Computed properties of BaPbSe2 (R-3m)

The starting structure is a calculated one from the Alexandria database (agm003162756).

Method
Structure relaxed by r2SCAN in the program VASP. Relaxed separately: the hybrid HSE06 (VASP).

Computing times, on virtual CPUs of a shared Intel Xeon server
Method | k-points | One run
r2SCAN (VASP) | 7×7×7 | not given
HLE17 (VASP) | 7×7×7 | not given
GLLB-SC (GPAW) | 7×7×7 | 1.9 min on 2 CPUs
RS-DDH (VASP) | 4×4×4 | not given
HSE06 (VASP) | 4×4×4 | not given
One run is the wall time to compute the 4-atom cell from scratch, at fixed geometry with those k-points, plus any analysis of its bands, orbitals and charges, which differs between methods. One run of RS-DDH (VASP) leaves out the run for its permittivity. Semilocal runs correct the energies, forces and stresses of HSE06 (VASP) for a coarse k-mesh, and a single run's time leaves them out.

Spin-orbit coupling is left out of the gap, though the crystal holds Pb. A mobility here is the drift mobility that phonons alone allow, with no impurities, defects or alloy disorder; a Hall mobility can be 0.6 to 2 times that. It is from the Boltzmann equation at the r2SCAN geometry, with bands fitted to a separate HSE06 run and spin–orbit coupling added. The phonons and couplings are PBEsol's, as the program for them takes no meta-GGA. The phonons are adjusted to match the speeds of sound and zone-centre vibrations of r2SCAN (VASP), and PBEsol's permittivity is lowered by a rule tuned to measured ones. In tests with r2SCAN the mobility was 0.7 to 1.2 times the highest measured one for the purest crystals (Si, Ge, GaAs and InP). Across 33 crystals this ratio was typically 1.3, as it was with PBEsol, and between 0.8 and 5 in four cases out of five. A change of under about 10% can be numerical. The HSE06 k-mesh is coarse, which can put its gap about 0.05 eV off.

Properties
Property | r2SCAN | HSE06
Band gap (eV) | 1.98 | 2.27
Formation energy (eV/atom) | −1.513 | −1.434
Volume per atom (Å³) | 33.03 | 32.83
Electron mobility at 300 K (mean over directions), in cm²/(V s) | 98 | n/a

In r2SCAN the gap is direct; the valence edge is mainly Se p and Pb s; the conduction edge is mainly Pb p and Se s. GLLB-SC in the program GPAW disagrees on the band gap, giving 2.98 eV.

Stability
At 0 K, r2SCAN finds no imaginary vibration at the zone centre.

Structure
The crystal is trigonal (R-3m). Its primitive cell in fractional coordinates:
a, b, c = 4.545, 4.545, 7.838 Å; α, β, γ = 106.85°, 90°, 120°
Se 0.7545 0.509 0.2636
Se 0.2455 0.491 0.7364
Ba 0 0 0
Pb 0.5 0 0.5